Relaxed structures: Si3N4

The amount of Ga in Si3N4 was varied, by putting it in place of one Si atom in cells of 28 and 14 atoms. In each cell the atoms and the lattice relaxed.

Ga substituting for Si in Si3N4 (I-43d), 8.33% Ga, spin-polarized, relaxed in PBE (VASP):
{"group": "P-4", "cell": {"a": 6.515, "c": 6.579}, "sites": [["Ga", "1d", 0.5, 0.5, 0.5], ["N", "4h", 0.0351, 0.2796, 0.5919], ["N", "4h", 0.0356, 0.2138, 0.1538], ["N", "4h", 0.2189, 0.5308, 0.9016], ["N", "4h", 0.2623, 0.5324, 0.3309], ["Si", "1a", 0, 0, 0], ["Si", "2g", 0, 0.5, 0.7451], ["Si", "4h", 0.1174, 0.7491, 0.3706], ["Si", "4h", 0.2477, 0.3756, 0.1207]]}

Ga substituting for Si in Si3N4 (I-43d), 16.7% Ga, relaxed in PBE (VASP):
{"group": "I-4", "cell": {"a": 6.552, "c": 6.656}, "sites": [["Ga", "2d", 0, 0.5, 0.75], ["N", "8g", 0.0337, 0.2199, 0.346], ["N", "8g", 0.0375, 0.2692, 0.9167], ["Si", "2b", 0, 0, 0.5], ["Si", "8g", 0.118, 0.7523, 0.1249]]}
